Relaxed structures: ScNiSi

Films of ScNiSi with (010) faces were cut to different thicknesses. Each has the bulk's composition, and bare surfaces. The in-plane lattice was held at the bulk's, and all atoms relaxed.

ScNiSi (Pnma), relaxed in PBE (VASP):
{"group": "Pnma", "cell": {"a": 6.433, "b": 4.014, "c": 6.96}, "sites": [["Ni", "4c", 0.1852, 0.25, 0.4204], ["Sc", "4c", 0.0065, 0.75, 0.2029], ["Si", "4c", 0.1992, 0.75, 0.593]]}

The (010) surface of ScNiSi (Pnma), 4.0 Å film, relaxed in PBE (VASP):
12
Lattice="6.9599 0 0 0 6.4328 0 0 0 15.0068" pbc="T T F"
Sc 1.152 0.118 6.534
Si 3.785 0.91 6.549
Sc 2.328 3.335 6.534
Si 6.655 4.127 6.549
Ni 5.857 1.918 6.581
Ni 4.583 5.134 6.581
Ni 2.377 1.298 8.426
Ni 1.103 4.515 8.426
Si 0.305 2.306 8.458
Sc 4.632 3.098 8.472
Si 3.175 5.522 8.458
Sc 5.808 6.315 8.472

The (010) surface of ScNiSi (Pnma), 6.0 Å film, relaxed in PBE (VASP):
18
Lattice="6.9599 0 0 0 6.4328 0 0 0 17.0136" pbc="T T F"
Si 3.976 1.135 6.42
Si 6.464 4.351 6.42
Sc 1.324 0.097 6.595
Ni 6.173 2.017 6.588
Sc 2.156 3.313 6.595
Ni 4.266 5.234 6.588
Ni 2.845 1.295 8.507
Si 0.585 2.032 8.507
Sc 4.887 3.174 8.507
Ni 0.635 4.512 8.507
Si 2.895 5.249 8.507
Sc 5.553 6.391 8.507
Sc 1.324 0.097 10.419
Ni 6.173 2.017 10.426
Sc 2.156 3.313 10.419
Ni 4.266 5.234 10.426
Si 3.976 1.135 10.593
Si 6.464 4.351 10.593

The (010) surface of ScNiSi (Pnma), 8.0 Å film, relaxed in PBE (VASP):
24
Lattice="6.9599 0 0 0 6.4328 0 0 0 19.0204" pbc="T T F"
Si 3.717 0.41 6.413
Si 6.723 3.626 6.413
Sc 2.531 3.026 6.617
Sc 0.949 6.242 6.617
Ni 5.708 1.579 6.674
Ni 4.732 4.795 6.674
Si 0.509 1.95 8.322
Si 2.971 5.167 8.322
Ni 2.923 1.216 8.494
Ni 0.557 4.432 8.494
Sc 4.92 3.184 8.746
Sc 5.52 6.401 8.746
Sc 1.44 0.032 10.274
Sc 2.04 3.249 10.274
Ni 6.403 2.001 10.526
Ni 4.037 5.217 10.526
Si 3.989 1.266 10.699
Si 6.451 4.483 10.699
Ni 2.228 1.637 12.346
Ni 1.252 4.854 12.346
Sc 6.011 0.19 12.404
Sc 4.429 3.407 12.404
Si 0.237 2.807 12.607
Si 3.243 6.023 12.607
